LiLaTi2O6 (Pmm2)

LiLaTi2O6 was modelled from NaLaTi2O6 (Pmm2; itself made from BaTiO3 by substitution) by replacing Na by Li.

Method
Structure relaxed by LDA in the program VASP. Also run on that structure: the hybrid HSE06 (VASP), LDA+U (Quantum ESPRESSO; U = 3 eV on Ti 3d with atomic projectors) and local-orbital PBE+U (SIESTA; U = 2.5 eV on Ti 3d).

Computing times, on virtual CPUs of a shared server
Method | k-points | One run
LDA (VASP) | 7×4×7 | not given
LDA+U (Quantum ESPRESSO) | 7×4×7 | 2.5 min on 2 CPUs
PBE+U (SIESTA) | 7×4×7 | not given
r2SCAN (Quantum ESPRESSO) | 7×4×7 | 5.5 min on 8 CPUs
HSE06 (VASP) | 4×2×4 | not given
One run is the wall time to compute the 10-atom cell from scratch, at fixed geometry with those k-points, plus any analysis of its bands, orbitals and charges, which differs between methods.

An atom moved by 1.2 Å as the cell relaxed, so its bonds may not be those that it was built with.

Properties
Property | Method and value
Band gap (eV) | LDA gives 1.98, HSE06 gives 3.58, LDA+U gives 2.34, PBE+U gives 2.40
Formation energy (eV/atom) | LDA gives −3.465
Volume per atom (Å³) | LDA gives 11.37

In LDA the gap is indirect; the valence edge is mainly O p; the conduction edge is mainly Ti d. The machine-learned potential MACE-MPA-0 has no result, as it relaxes the crystal to another structure.

Experiment
A sample of this composition has been made, with a cell that fits P4/mmm (Zhang et al., 2020).

Structure
data_LiLaTi2O6
_symmetry_space_group_name_H-M 'Pmm2'
_symmetry_Int_Tables_number 25
_cell_length_a 3.838
_cell_length_b 7.687
_cell_length_c 3.855
_cell_angle_alpha 90
_cell_angle_beta 90
_cell_angle_gamma 90
loop_
_atom_site_label
_atom_site_fract_x
_atom_site_fract_y
_atom_site_fract_z
O1 0.5 0.2406 0.9786
O2 0 0 0.9729
O3 0 0.222 0.4679
O4 0 0.5 0.9892
Li1 0.5 0.5 0.1039
Ti1 0 0.2565 0.9385
La1 0.5 0 0.4442

Li has 4 O at 1.97 to 2.05 Å; Ti has 6 O at 1.83 to 2.06 Å.